Relaxed structures from a DFT study of interstitial Ru in HfO2 (Pca21)

They can include metastable forms and reference structures, such as a clean host or a free molecule. Learned potentials proposed many of the starting structures, and made any amorphous part.

A periodic cell (Hf32O64Ru), relaxed in DD-RSH-CAM:
97
Lattice="10.4923 0 0 5.2462 -10.0601 0 5.2462 0 -10.1175" pbc="T T T"
Hf 18.572 -6.17 -10.104
Hf 10.641 -3.804 -10.105
Hf 15.931 -3.843 -10.108
Hf 13.323 -1.166 -10.111
Hf 10.726 -8.892 -10.05
Hf 16.162 -8.833 -10.05
Hf 7.992 -1.174 -10.036
Ru 13.698 -8.568 -9.947
O 14.687 -9.961 -8.877
O 17.149 -5.231 -8.856
O 14.51 -4.834 -8.853
O 19.797 -9.866 -8.843
O 11.889 -5.189 -8.846
O 9.284 -4.832 -8.844
O 12.017 -0.154 -8.823
O 6.54 -0.396 -8.72
O 13.762 -7.233 -8.356
O 11.158 -7.909 -8.26
O 16.504 -7.865 -8.272
O 8.585 -7.183 -8.305
O 5.927 -2.938 -8.265
O 11.214 -2.841 -8.314
O 8.586 -2.205 -8.283
O 13.826 -2.188 -8.31
Hf 10.312 -6.195 -7.565
Hf 15.563 -6.194 -7.591
Hf 7.686 -3.869 -7.565
Hf 12.937 -3.846 -7.558
Hf 5.044 -1.224 -7.554
Hf 12.835 -8.958 -7.525
Hf 18.261 -8.875 -7.536
Hf 10.343 -1.2 -7.544
O 9.074 -9.914 -6.298
O 14.297 -9.907 -6.332
O 6.441 -5.239 -6.314
O 11.696 -5.209 -6.315
O 9.073 -4.861 -6.315
O 14.317 -4.867 -6.325
O 6.416 -0.193 -6.253
O 11.697 -0.179 -6.325
O 7.17 -7.903 -5.753
O 12.38 -7.876 -5.755
O 9.767 -7.22 -5.797
O 15.002 -7.227 -5.843
O 7.156 -2.874 -5.763
O 12.387 -2.85 -5.792
O 4.51 -2.217 -5.754
O 9.776 -2.183 -5.764
Hf 15.887 -8.888 -5.091
Hf 10.652 -8.873 -5.008
Hf 8.043 -6.211 -5.038
Hf 13.292 -6.213 -5.037
Hf 5.412 -3.874 -5.036
Hf 10.655 -3.86 -5.033
Hf 8.022 -1.187 -5.035
Hf 13.281 -1.198 -5.035
O 9.275 -9.886 -3.789
O 14.529 -9.875 -3.806
O 6.675 -5.206 -3.776
O 11.923 -5.201 -3.794
O 14.55 -4.868 -3.781
O 9.281 -4.843 -3.793
O 6.66 -0.179 -3.769
O 11.883 -0.198 -3.81
O 5.941 -7.87 -3.342
O 8.626 -7.225 -3.285
O 13.857 -7.209 -3.261
O 11.205 -2.852 -3.253
O 5.955 -2.828 -3.259
O 3.338 -2.182 -3.258
O 11.231 -7.878 -3.242
O 8.583 -2.153 -3.244
Hf 7.65 -8.88 -2.613
Hf 12.987 -8.897 -2.542
Hf 5.107 -6.223 -2.489
Hf 10.353 -6.197 -2.524
Hf 12.95 -3.851 -2.511
Hf 7.692 -3.815 -2.532
Hf 5.063 -1.174 -2.5
Hf 10.331 -1.164 -2.514
O 8.96 -9.904 -1.305
O 14.332 -9.88 -1.272
O 11.735 -5.184 -1.271
O 6.442 -5.11 -1.266
O 3.846 -4.835 -1.258
O 9.096 -4.777 -1.284
O 6.478 -0.179 -1.256
O 1.173 -0.127 -1.274
O 7.077 -7.625 -0.978
O 12.51 -7.852 -0.76
O 4.569 -7.198 -0.694
O 9.924 -7.092 -0.718
O 1.891 -2.833 -0.733
O 7.159 -2.824 -0.718
O 4.512 -2.159 -0.732
O 9.803 -2.162 -0.71
Hf 8.016 -6.017 -0.02

A periodic cell (Hf32O64Ru, charge -1, net moment 1 μB), relaxed in DD-RSH-CAM:
97
Lattice="10.4923 0 0 5.2462 -10.0601 0 5.2462 0 -10.1175" pbc="T T T"
Hf 16.063 -8.878 -10.082
Hf 18.536 -6.2 -10.089
Hf 13.225 -6 -10.095
Hf 10.604 -3.801 -10.085
Hf 15.916 -3.846 -10.102
Hf 13.307 -1.16 -10.112
Hf 7.983 -1.137 -10.072
Hf 10.78 -8.894 -10.017
Ru 13.56 -8.476 -9.986
O 14.584 -9.934 -8.872
O 19.761 -9.869 -8.852
O 11.845 -5.198 -8.818
O 17.119 -5.236 -8.843
O 9.247 -4.835 -8.829
O 14.481 -4.807 -8.848
O 11.941 -0.183 -8.838
O 6.514 -0.42 -8.723
O 16.451 -7.892 -8.289
O 8.539 -7.176 -8.27
O 5.899 -2.945 -8.255
O 11.187 -2.853 -8.286
O 8.565 -2.207 -8.296
O 13.794 -2.18 -8.291
O 11.093 -7.924 -8.181
O 13.766 -7.124 -8.174
Hf 18.218 -8.893 -7.568
Hf 15.537 -6.207 -7.572
Hf 7.66 -3.867 -7.562
Hf 5.025 -1.218 -7.552
Hf 10.304 -1.194 -7.559
Hf 12.829 -8.92 -7.544
Hf 10.278 -6.189 -7.542
Hf 12.919 -3.85 -7.54
O 9.057 -9.907 -6.317
O 14.291 -9.903 -6.338
O 6.434 -5.235 -6.289
O 11.678 -5.211 -6.295
O 9.051 -4.857 -6.3
O 14.31 -4.847 -6.295
O 6.41 -0.189 -6.259
O 11.688 -0.198 -6.334
O 7.162 -7.912 -5.779
O 9.76 -7.204 -5.762
O 15.022 -7.211 -5.781
O 7.141 -2.869 -5.761
O 12.378 -2.861 -5.77
O 9.765 -2.184 -5.764
O 12.385 -7.883 -5.714
O 4.508 -2.215 -5.744
Hf 15.884 -8.9 -5.093
Hf 10.646 -8.873 -5.019
Hf 8.019 -6.224 -5.03
Hf 13.3 -6.22 -5.017
Hf 5.4 -3.885 -5.015
Hf 10.644 -3.862 -5.019
Hf 8.009 -1.179 -5.047
Hf 13.277 -1.196 -5.041
O 9.269 -9.904 -3.826
O 14.515 -9.885 -3.813
O 11.918 -5.211 -3.777
O 9.275 -4.858 -3.783
O 6.649 -0.188 -3.771
O 11.875 -0.212 -3.811
O 6.68 -5.225 -3.747
O 14.56 -4.893 -3.749
O 5.932 -7.891 -3.368
O 8.615 -7.247 -3.283
O 5.952 -2.856 -3.252
O 3.329 -2.202 -3.265
O 8.566 -2.166 -3.252
O 11.209 -7.895 -3.224
O 13.844 -7.216 -3.217
O 11.189 -2.869 -3.236
Hf 7.649 -8.898 -2.583
Hf 12.97 -8.908 -2.526
Hf 10.328 -6.211 -2.514
Hf 12.949 -3.864 -2.495
Hf 7.677 -3.821 -2.513
Hf 5.061 -1.175 -2.522
Hf 10.311 -1.171 -2.52
Hf 5.12 -6.273 -2.437
O 9.065 -9.952 -1.366
O 14.326 -9.9 -1.287
O 11.707 -5.204 -1.258
O 9.078 -4.797 -1.276
O 1.179 -0.175 -1.287
O 6.482 -0.203 -1.263
O 6.408 -5.085 -1.24
O 3.817 -4.857 -1.235
O 6.969 -7.576 -1.073
O 12.461 -7.885 -0.734
O 9.873 -7.124 -0.707
O 1.881 -2.845 -0.719
O 7.147 -2.829 -0.695
O 4.498 -2.173 -0.731
O 9.78 -2.175 -0.711
O 4.528 -7.208 -0.644

A periodic cell (Hf32O64Ru, charge -2), relaxed in DD-RSH-CAM:
97
Lattice="10.4923 0 0 5.2462 -10.0601 0 5.2462 0 -10.1175" pbc="T T T"
Hf 10.643 -8.864 -10.107
Hf 13.321 -6.218 -10.079
Hf 18.386 -6.249 -10.093
Hf 10.648 -3.826 -10.081
Hf 13.254 -1.125 -10.07
Hf 15.892 -3.835 -10.045
O 11.581 -0.52 -9.084
O 16.37 -7.341 -9
O 14.387 -9.813 -8.904
O 17.253 -5.016 -8.864
O 6.592 -0.197 -8.859
O 19.744 -9.833 -8.78
O 11.928 -5.226 -8.842
O 9.327 -4.75 -8.826
O 14.524 -4.846 -8.836
O 11.148 -7.895 -8.272
O 8.624 -6.987 -8.331
O 5.954 -2.837 -8.256
O 8.547 -2.156 -8.341
O 13.816 -2.164 -8.3
O 13.77 -7.176 -8.229
O 11.189 -2.963 -8.206
Ru 16.601 -8.872 -7.751
Hf 12.938 -8.913 -7.594
Hf 10.394 -6.093 -7.626
Hf 12.984 -3.865 -7.563
Hf 7.752 -3.844 -7.557
Hf 5.082 -1.196 -7.564
Hf 10.267 -1.208 -7.6
Hf 15.587 -6.333 -7.448
Hf 8.314 -8.543 -7.206
O 14.278 -9.938 -6.327
O 6.518 -5.277 -6.286
O 11.732 -5.234 -6.285
O 9.14 -4.867 -6.297
O 14.338 -4.856 -6.283
O 11.7 -0.309 -6.298
O 6.491 -0.214 -6.338
O 9.225 -10.012 -6.187
O 9.72 -7.308 -5.921
O 12.427 -7.901 -5.751
O 4.531 -2.247 -5.767
O 9.747 -2.236 -5.773
O 7.157 -2.894 -5.744
O 12.433 -2.899 -5.732
O 15.032 -7.106 -5.534
O 7.399 -8.018 -5.286
Hf 15.976 -8.854 -5.107
Hf 10.73 -8.923 -5.028
Hf 13.281 -6.196 -4.995
Hf 8.055 -6.146 -4.958
Hf 5.412 -3.895 -5.034
Hf 10.687 -3.85 -5.037
Hf 8.054 -1.203 -5.05
Hf 13.267 -1.205 -5.01
O 9.291 -9.865 -3.758
O 14.537 -9.887 -3.811
O 9.292 -4.826 -3.775
O 6.657 -0.197 -3.844
O 11.905 -0.196 -3.762
O 6.659 -5.203 -3.744
O 11.902 -5.19 -3.748
O 14.52 -4.821 -3.741
O 11.202 -7.864 -3.317
O 11.189 -2.833 -3.251
O 13.79 -7.166 -3.193
O 8.584 -7.121 -3.198
O 5.948 -2.859 -3.237
O 3.316 -2.184 -3.236
O 8.57 -2.164 -3.213
O 5.91 -7.892 -3.12
Hf 12.973 -8.907 -2.579
Hf 7.686 -8.832 -2.553
Hf 5.031 -6.208 -2.457
Hf 10.316 -6.204 -2.501
Hf 7.683 -3.829 -2.467
Hf 12.93 -3.845 -2.475
Hf 5.056 -1.186 -2.526
Hf 10.325 -1.155 -2.504
O 6.487 -0.172 -1.39
O 9.048 -9.911 -1.301
O 1.202 -0.152 -1.259
O 14.329 -9.852 -1.245
O 6.423 -5.183 -1.228
O 11.632 -5.197 -1.219
O 3.754 -4.867 -1.22
O 9.06 -4.836 -1.239
O 12.391 -7.889 -0.903
O 9.635 -7.282 -0.892
O 7.124 -7.879 -0.669
O 4.49 -7.185 -0.664
O 1.869 -2.815 -0.74
O 7.156 -2.828 -0.691
O 4.505 -2.189 -0.744
O 9.773 -2.148 -0.692
Hf 10.645 -8.898 -0.13
Hf 2.755 -1.134 -0.014

A periodic cell (Hf32O64Ru, charge +2), relaxed in HSE06:
97
Lattice="10.4923 0 0 5.2462 -10.0601 0 5.2462 0 -10.1175" pbc="T T T"
Hf 10.629 -8.873 -10.107
Hf 8.058 -1.358 -10.102
Hf 13.355 -1.215 -10.111
Hf 16.276 -8.869 -10.025
Ru 13.738 -8.679 -9.904
O 12.317 -9.942 -8.999
O 9.656 -0.001 -8.998
O 17.135 -5.193 -8.853
O 9.268 -4.825 -8.857
O 14.514 -4.839 -8.86
O 20.024 -10.002 -8.831
O 11.879 -5.2 -8.849
O 12.213 -0.082 -8.821
O 8.595 -7.217 -8.376
O 13.786 -7.231 -8.392
O 6.034 -2.754 -8.437
O 11.234 -2.83 -8.365
O 11.176 -7.85 -8.282
O 16.516 -7.845 -8.255
O 8.607 -2.213 -8.309
O 13.844 -2.235 -8.304
Hf 10.285 -6.191 -7.588
Hf 15.571 -6.182 -7.594
Hf 7.69 -3.87 -7.586
Hf 12.915 -3.866 -7.567
Hf 18.28 -8.82 -7.47
Hf 5.03 -1.302 -7.48
Hf 10.364 -1.23 -7.54
Hf 12.848 -8.763 -7.359
O 14.278 -9.91 -6.38
O 6.391 -0.156 -6.366
O 9.037 -9.942 -6.278
O 6.431 -5.235 -6.321
O 11.676 -5.235 -6.316
O 9.044 -4.854 -6.314
O 14.315 -4.858 -6.333
O 11.672 -0.176 -6.326
O 9.682 -7.266 -5.851
O 14.909 -7.264 -5.896
O 12.336 -2.866 -5.812
O 7.07 -2.835 -5.846
O 4.457 -2.236 -5.754
O 9.73 -2.201 -5.786
O 7.104 -7.893 -5.729
O 12.293 -7.855 -5.64
Hf 15.837 -8.893 -5.099
Hf 7.996 -1.198 -5.078
Hf 10.563 -8.904 -5.013
Hf 8.009 -6.209 -5.032
Hf 13.265 -6.176 -5.03
Hf 5.393 -3.892 -5.032
Hf 10.613 -3.879 -5.045
Hf 13.214 -1.22 -5.032
O 9.204 -9.897 -3.782
O 14.464 -9.876 -3.83
O 6.629 -5.217 -3.791
O 11.849 -5.25 -3.791
O 9.25 -4.876 -3.79
O 14.488 -4.861 -3.804
O 6.594 -0.218 -3.832
O 11.82 -0.221 -3.827
O 5.895 -7.895 -3.313
O 8.568 -7.237 -3.274
O 13.813 -7.211 -3.279
O 5.935 -2.86 -3.265
O 11.175 -2.868 -3.279
O 3.304 -2.203 -3.266
O 8.546 -2.175 -3.296
O 11.144 -7.943 -3.213
Hf 7.605 -8.922 -2.625
Hf 12.937 -8.913 -2.58
Hf 12.912 -3.882 -2.558
Hf 5.056 -6.223 -2.526
Hf 10.302 -6.248 -2.533
Hf 7.681 -3.833 -2.54
Hf 5.053 -1.186 -2.532
Hf 10.292 -1.171 -2.545
O 8.889 -9.976 -1.32
O 14.295 -9.864 -1.262
O 11.672 -5.26 -1.264
O 6.44 -5.176 -1.279
O 9.087 -4.858 -1.288
O 3.821 -4.839 -1.287
O 6.474 -0.227 -1.272
O 1.112 -0.134 -1.289
O 7.101 -7.718 -0.874
O 12.509 -7.825 -0.82
O 12.379 -2.913 -0.787
O 4.531 -2.217 -0.78
O 9.785 -2.208 -0.782
O 9.757 -7.311 -0.658
O 4.564 -7.172 -0.726
O 7.18 -2.876 -0.722
Hf 13.303 -6.159 -0.016
Hf 7.982 -6.04 -0.022
Hf 10.654 -3.872 -0.03
Hf 5.407 -3.848 -0.013

A periodic cell (Hf32O64Ru, charge +2), relaxed in DD-RSH-CAM:
97
Lattice="10.4923 0 0 5.2462 -10.0601 0 5.2462 0 -10.1175" pbc="T T T"
Hf 10.634 -8.871 -10.102
Hf 8.06 -1.359 -10.096
Hf 13.359 -1.22 -10.104
Hf 16.276 -8.864 -10.017
Ru 13.746 -8.69 -9.911
O 12.327 -9.936 -9.005
O 9.666 -0.003 -8.998
O 14.524 -4.853 -8.857
O 9.279 -4.837 -8.852
O 20.04 -10.017 -8.838
O 11.89 -5.187 -8.843
O 17.146 -5.183 -8.848
O 12.23 -0.06 -8.828
O 8.607 -7.229 -8.385
O 13.791 -7.246 -8.404
O 11.243 -2.816 -8.373
O 6.042 -2.747 -8.442
O 11.184 -7.842 -8.291
O 16.529 -7.83 -8.265
O 8.617 -2.226 -8.321
O 13.855 -2.247 -8.315
Hf 10.285 -6.196 -7.577
Hf 15.567 -6.185 -7.583
Hf 7.691 -3.868 -7.575
Hf 12.916 -3.861 -7.557
Hf 18.279 -8.813 -7.454
Hf 5.03 -1.305 -7.474
Hf 10.357 -1.232 -7.532
Hf 12.849 -8.763 -7.361
O 14.266 -9.919 -6.376
O 6.381 -0.144 -6.368
O 9.028 -9.952 -6.278
O 6.417 -5.223 -6.317
O 11.664 -5.222 -6.312
O 9.033 -4.865 -6.309
O 14.302 -4.869 -6.327
O 11.658 -0.163 -6.328
O 9.666 -7.28 -5.861
O 14.896 -7.277 -5.905
O 7.057 -2.822 -5.856
O 12.322 -2.853 -5.823
O 4.445 -2.248 -5.764
O 9.716 -2.213 -5.797
O 7.09 -7.878 -5.737
O 12.28 -7.842 -5.66
Hf 15.835 -8.891 -5.09
Hf 7.993 -1.2 -5.069
Hf 10.562 -8.903 -5.008
Hf 8.007 -6.209 -5.021
Hf 13.26 -6.178 -5.022
Hf 5.389 -3.887 -5.023
Hf 10.611 -3.875 -5.035
Hf 13.211 -1.222 -5.027
O 9.211 -9.905 -3.782
O 14.471 -9.886 -3.827
O 6.637 -5.205 -3.785
O 11.859 -5.239 -3.785
O 9.26 -4.887 -3.785
O 14.498 -4.872 -3.799
O 6.599 -0.208 -3.83
O 11.828 -0.211 -3.827
O 5.907 -7.883 -3.32
O 8.578 -7.248 -3.283
O 13.825 -7.222 -3.291
O 11.187 -2.856 -3.289
O 5.944 -2.849 -3.272
O 3.314 -2.214 -3.278
O 8.555 -2.188 -3.307
O 11.157 -7.929 -3.227
Hf 7.605 -8.921 -2.619
Hf 12.942 -8.913 -2.579
Hf 12.915 -3.879 -2.551
Hf 5.058 -6.224 -2.516
Hf 10.303 -6.249 -2.522
Hf 7.683 -3.832 -2.53
Hf 5.05 -1.188 -2.526
Hf 10.293 -1.172 -2.541
O 8.872 -9.994 -1.323
O 14.284 -9.877 -1.26
O 6.436 -5.171 -1.271
O 11.666 -5.248 -1.259
O 9.079 -4.868 -1.282
O 3.815 -4.848 -1.283
O 6.463 -0.21 -1.273
O 1.097 -0.119 -1.296
O 7.108 -7.72 -0.87
O 12.5 -7.818 -0.827
O 12.37 -2.901 -0.794
O 4.523 -2.229 -0.787
O 9.777 -2.22 -0.794
O 9.757 -7.324 -0.67
O 4.557 -7.184 -0.734
O 7.17 -2.864 -0.732
Hf 13.305 -6.16 -0.008
Hf 7.981 -6.044 -0.013
Hf 10.654 -3.87 -0.02
Hf 5.411 -3.845 -0.002

A periodic cell (Hf32O64Ru, charge +3, atomic moments summing to 1 μB), relaxed in r2SCAN:
97
Lattice="10.4923 0 0 5.2462 -10.0601 0 5.2462 0 -10.1175" pbc="T T T"
Hf 13.306 -6.205 -10.113
Hf 13.293 -1.179 -10.113
O 19.956 -9.91 -8.871
O 11.896 -5.178 -8.869
O 17.167 -5.247 -8.853
O 9.25 -4.815 -8.89
O 14.519 -4.811 -8.878
O 11.876 -0.209 -8.856
O 6.735 -0.126 -8.873
O 14.547 -9.847 -8.842
O 16.308 -7.79 -8.426
O 11.184 -7.744 -8.389
O 5.972 -2.906 -8.381
O 8.557 -2.198 -8.369
O 13.759 -7.157 -8.312
O 11.169 -2.862 -8.312
O 13.821 -2.179 -8.348
O 8.579 -7.266 -8.202
Hf 12.972 -8.87 -7.569
Hf 15.519 -6.129 -7.602
Hf 10.353 -5.953 -7.63
Hf 7.684 -3.858 -7.617
Hf 12.934 -3.823 -7.601
Hf 5.07 -1.361 -7.582
Hf 10.223 -1.208 -7.571
Hf 17.746 -8.836 -7.493
Ru 9.821 -8.668 -7.324
O 8.643 -10.016 -6.458
O 11.246 -9.926 -6.454
O 14.006 -10.028 -6.304
O 6.442 -5.172 -6.323
O 11.701 -5.179 -6.319
O 9.076 -4.842 -6.337
O 14.31 -4.806 -6.326
O 11.313 -0.01 -6.307
O 9.816 -7.264 -5.884
O 14.995 -7.211 -5.86
O 7.073 -2.74 -5.908
O 12.367 -2.802 -5.837
O 4.508 -2.194 -5.795
O 9.756 -2.235 -5.771
O 7.067 -7.808 -5.717
O 12.42 -7.836 -5.744
Hf 8.015 -6.161 -5.058
Hf 13.32 -6.182 -5.056
Hf 5.411 -3.852 -5.052
Hf 10.691 -3.848 -5.025
Hf 13.26 -1.237 -4.981
Hf 15.807 -8.779 -4.897
Hf 8.086 -1.314 -4.926
Hf 10.786 -8.754 -4.78
O 9.347 -9.909 -3.844
O 6.683 -5.223 -3.793
O 11.933 -5.226 -3.788
O 9.288 -4.846 -3.808
O 14.564 -4.847 -3.784
O 11.957 -0.151 -3.807
O 6.745 -0.135 -3.827
O 14.582 -9.941 -3.733
O 8.713 -7.269 -3.389
O 13.943 -7.275 -3.332
O 6.05 -2.812 -3.322
O 11.278 -2.847 -3.285
O 3.398 -2.209 -3.259
O 6.024 -7.867 -3.169
O 8.665 -2.238 -3.198
O 11.331 -7.833 -3.083
Hf 7.774 -8.881 -2.564
Hf 13.053 -8.891 -2.462
Hf 5.097 -6.187 -2.493
Hf 10.333 -6.157 -2.501
Hf 7.715 -3.884 -2.502
Hf 12.988 -3.874 -2.511
Hf 5.122 -1.19 -2.534
Hf 10.394 -1.218 -2.494
O 9.131 -9.866 -1.296
O 6.481 -5.201 -1.261
O 11.751 -5.246 -1.262
O 3.853 -4.866 -1.263
O 9.115 -4.843 -1.278
O 1.29 -0.21 -1.303
O 6.517 -0.208 -1.295
O 14.402 -9.885 -1.23
O 7.205 -7.881 -0.751
O 9.775 -7.204 -0.763
O 1.929 -2.851 -0.753
O 4.559 -2.164 -0.765
O 12.457 -7.931 -0.664
O 4.537 -7.224 -0.732
O 7.175 -2.841 -0.73
O 9.81 -2.18 -0.711
Hf 5.504 -8.914 -0.129
Hf 10.651 -8.904 -0.059
Hf 13.286 -6.228 -0.005
Hf 10.69 -3.874 -0.036
Hf 5.427 -3.813 -0.019
Hf 2.813 -1.16 -0.01

A periodic cell (Hf32O64Ru, charge +1, atomic moments summing to 1 μB), relaxed in r2SCAN:
97
Lattice="10.4923 0 0 5.2462 -10.0601 0 5.2462 0 -10.1175" pbc="T T T"
Hf 13.277 -6.209 -10.107
Hf 18.532 -6.207 -10.111
Hf 8.042 -1.165 -10.107
Hf 13.302 -1.176 -10.091
O 19.952 -9.969 -8.904
O 17.149 -5.215 -8.855
O 11.922 -5.138 -8.862
O 9.272 -4.792 -8.868
O 14.527 -4.828 -8.862
O 14.55 -9.861 -8.842
O 11.9 -0.197 -8.834
O 6.736 -0.106 -8.846
O 11.282 -7.653 -8.519
O 16.341 -7.831 -8.356
O 8.507 -7.155 -8.27
O 13.802 -7.182 -8.306
O 5.971 -2.871 -8.344
O 11.186 -2.844 -8.304
O 8.55 -2.164 -8.303
O 13.836 -2.2 -8.333
Hf 12.975 -8.869 -7.56
Hf 15.537 -6.153 -7.586
Hf 10.355 -6.026 -7.604
Hf 7.691 -3.855 -7.59
Hf 12.948 -3.828 -7.581
Hf 10.281 -1.19 -7.574
Hf 17.885 -8.84 -7.489
Hf 5.092 -1.295 -7.521
Ru 9.892 -8.621 -7.391
O 8.83 -10.029 -6.403
O 14.243 -9.88 -6.302
O 6.458 -5.22 -6.322
O 11.708 -5.192 -6.311
O 9.083 -4.829 -6.322
O 14.317 -4.828 -6.32
O 11.52 -0.141 -6.274
O 6.415 -0.236 -6.241
O 12.432 -7.872 -5.765
O 9.829 -7.234 -5.807
O 15.015 -7.192 -5.797
O 7.135 -2.862 -5.799
O 12.375 -2.831 -5.797
O 4.508 -2.226 -5.757
O 9.753 -2.188 -5.772
O 7.098 -7.858 -5.714
Hf 8.037 -6.187 -5.051
Hf 15.825 -8.857 -4.98
Hf 13.297 -6.187 -5.042
Hf 5.422 -3.876 -5.037
Hf 10.661 -3.836 -5.034
Hf 8.028 -1.204 -5.039
Hf 13.242 -1.207 -5.006
Hf 10.781 -8.875 -4.892
O 9.314 -9.895 -3.816
O 14.527 -9.899 -3.762
O 6.674 -5.231 -3.787
O 11.91 -5.213 -3.786
O 9.281 -4.846 -3.799
O 14.537 -4.847 -3.784
O 11.909 -0.179 -3.783
O 6.711 -0.172 -3.729
O 8.62 -7.227 -3.308
O 13.852 -7.223 -3.273
O 5.965 -2.854 -3.252
O 11.221 -2.851 -3.26
O 8.59 -2.201 -3.251
O 5.952 -7.894 -3.203
O 11.256 -7.856 -3.173
O 3.338 -2.179 -3.227
Hf 7.726 -8.884 -2.56
Hf 12.993 -8.874 -2.458
Hf 5.075 -6.203 -2.505
Hf 10.314 -6.183 -2.511
Hf 7.7 -3.856 -2.515
Hf 12.957 -3.862 -2.509
Hf 5.089 -1.183 -2.506
Hf 10.323 -1.196 -2.518
O 9.09 -9.862 -1.274
O 6.455 -5.21 -1.254
O 11.709 -5.223 -1.262
O 9.073 -4.85 -1.266
O 3.838 -4.843 -1.26
O 1.241 -0.216 -1.275
O 14.351 -9.884 -1.248
O 6.469 -0.19 -1.244
O 7.196 -7.877 -0.791
O 12.413 -7.892 -0.682
O 4.517 -7.222 -0.742
O 9.776 -7.2 -0.735
O 1.921 -2.857 -0.718
O 7.165 -2.833 -0.728
O 4.543 -2.153 -0.715
O 9.781 -2.195 -0.743
Hf 5.487 -8.89 -0.083
Hf 10.646 -8.891 -0.019
Hf 10.668 -3.863 -0.013
Hf 5.427 -3.822 -0.01

A periodic cell (Hf32O64Ru, charge -1, atomic moments summing to 1 μB), relaxed in r2SCAN:
97
Lattice="10.4923 0 0 5.2462 -10.0601 0 5.2462 0 -10.1175" pbc="T T T"
Hf 13.285 -6.207 -10.109
Hf 10.663 -3.866 -10.092
Hf 15.934 -3.824 -10.108
Hf 8.056 -1.172 -10.114
Hf 13.3 -1.169 -10.113
Hf 18.492 -6.271 -10.034
O 14.538 -9.946 -8.951
O 19.77 -9.887 -8.875
O 11.899 -5.21 -8.852
O 14.525 -4.783 -8.874
O 6.629 -0.212 -8.853
O 11.937 -0.183 -8.876
O 17.207 -5.082 -8.837
O 9.301 -4.846 -8.828
O 16.645 -7.565 -8.674
O 11.138 -7.887 -8.316
O 13.717 -7.108 -8.291
O 11.226 -2.851 -8.3
O 5.959 -2.833 -8.271
O 8.609 -2.17 -8.31
O 13.819 -2.169 -8.286
O 8.585 -7.201 -8.225
Hf 12.787 -8.877 -7.555
Hf 10.319 -6.194 -7.568
Hf 15.63 -5.991 -7.573
Hf 12.936 -3.851 -7.579
Hf 7.755 -3.804 -7.561
Hf 5.051 -1.157 -7.588
Hf 18.078 -8.89 -7.495
Ru 15.296 -8.463 -7.452
Hf 10.375 -1.147 -7.546
O 9.093 -9.859 -6.325
O 14.271 -9.937 -6.339
O 6.521 -5.21 -6.289
O 11.738 -5.246 -6.317
O 9.117 -4.828 -6.305
O 14.375 -4.797 -6.321
O 6.421 -0.195 -6.31
O 11.844 -0.423 -6.203
O 4.574 -2.176 -5.753
O 9.805 -2.207 -5.755
O 12.409 -7.899 -5.75
O 9.831 -7.174 -5.736
O 7.182 -2.861 -5.744
O 12.466 -2.947 -5.718
O 7.271 -7.927 -5.647
O 15.087 -7.13 -5.631
Hf 10.639 -8.896 -5.042
Hf 16.03 -8.926 -5.006
Hf 8.088 -6.188 -5.019
Hf 13.318 -6.205 -5.047
Hf 5.445 -3.854 -5.015
Hf 10.703 -3.873 -5.038
Hf 8.059 -1.195 -5.03
Hf 13.342 -1.217 -5.028
O 9.301 -9.897 -3.791
O 14.562 -9.897 -3.807
O 6.681 -5.223 -3.77
O 11.925 -5.246 -3.763
O 9.309 -4.85 -3.776
O 14.54 -4.837 -3.768
O 6.67 -0.208 -3.806
O 11.953 -0.199 -3.731
O 5.971 -7.889 -3.173
O 11.192 -7.917 -3.241
O 8.593 -7.201 -3.225
O 13.826 -7.21 -3.245
O 5.973 -2.867 -3.232
O 11.211 -2.873 -3.225
O 3.351 -2.21 -3.206
O 8.588 -2.182 -3.223
Hf 12.967 -8.903 -2.571
Hf 7.715 -8.874 -2.49
Hf 5.058 -6.218 -2.496
Hf 10.339 -6.222 -2.506
Hf 7.713 -3.866 -2.497
Hf 12.955 -3.886 -2.492
Hf 5.081 -1.192 -2.518
Hf 10.348 -1.179 -2.519
O 9.091 -9.897 -1.298
O 14.34 -9.875 -1.285
O 6.444 -5.221 -1.254
O 9.087 -4.847 -1.26
O 6.489 -0.225 -1.283
O 11.683 -5.236 -1.221
O 3.8 -4.884 -1.223
O 1.22 -0.198 -1.243
O 12.444 -7.897 -0.836
O 7.16 -7.9 -0.684
O 4.528 -7.208 -0.681
O 9.755 -7.24 -0.747
O 1.927 -2.859 -0.714
O 7.181 -2.874 -0.698
O 4.549 -2.196 -0.726
O 9.803 -2.161 -0.711
Hf 10.717 -8.898 -0.06
Hf 5.393 -8.908 -0.002
